Relaxed structures: Hf3TiN

In Hf3TiN, every Ti atom was replaced by V or Mo. Each began in the structure of Hf3TiN, and the atoms and the lattice relaxed within its symmetry.

Hf3TiN (Pm-3m), relaxed in rSCAN (VASP):
{"group": "Pm-3m", "cell": {"a": 4.426}, "sites": [["Hf", "3c", 0, 0.5, 0.5], ["N", "1b", 0.5, 0.5, 0.5], ["Ti", "1a", 0, 0, 0]]}

Hf3VN (Pm-3m), unstable to distortion according to a learned potential, relaxed in rSCAN (VASP):
{"group": "Pm-3m", "cell": {"a": 4.379}, "sites": [["Hf", "3c", 0, 0.5, 0.5], ["N", "1b", 0.5, 0.5, 0.5], ["V", "1a", 0, 0, 0]]}

Hf3MoN (Pm-3m), unstable to distortion according to a learned potential, relaxed in PBEsol (our DFT code):
{"group": "Pm-3m", "cell": {"a": 4.367}, "sites": [["Hf", "3c", 0, 0.5, 0.5], ["Mo", "1a", 0, 0, 0], ["N", "1b", 0.5, 0.5, 0.5]]}

Hf3MoN (Pm-3m), unstable to distortion according to a learned potential, relaxed in rSCAN (VASP):
{"group": "Pm-3m", "cell": {"a": 4.386}, "sites": [["Hf", "3c", 0, 0.5, 0.5], ["Mo", "1a", 0, 0, 0], ["N", "1b", 0.5, 0.5, 0.5]]}

Hf3VN (Pm-3m), held on the lattice of Hf3TiN, spin-polarized, relaxed in r2SCAN (our DFT code):
{"group": "Pm-3m", "cell": {"a": 4.44}, "sites": [["Hf", "3c", 0, 0.5, 0.5], ["N", "1b", 0.5, 0.5, 0.5], ["V", "1a", 0, 0, 0]]}

Hf3VN (Pm-3m), held on the lattice of Hf3TiN, spin-polarized, relaxed in PBEsol (our DFT code):
{"group": "Pm-3m", "cell": {"a": 4.404}, "sites": [["Hf", "3c", 0, 0.5, 0.5], ["N", "1b", 0.5, 0.5, 0.5], ["V", "1a", 0, 0, 0]]}

Hf3VN (Pm-3m), held on the lattice of Hf3TiN, spin-polarized, relaxed in rSCAN (VASP):
{"group": "Pm-3m", "cell": {"a": 4.426}, "sites": [["Hf", "3c", 0, 0.5, 0.5], ["N", "1b", 0.5, 0.5, 0.5], ["V", "1a", 0, 0, 0]]}
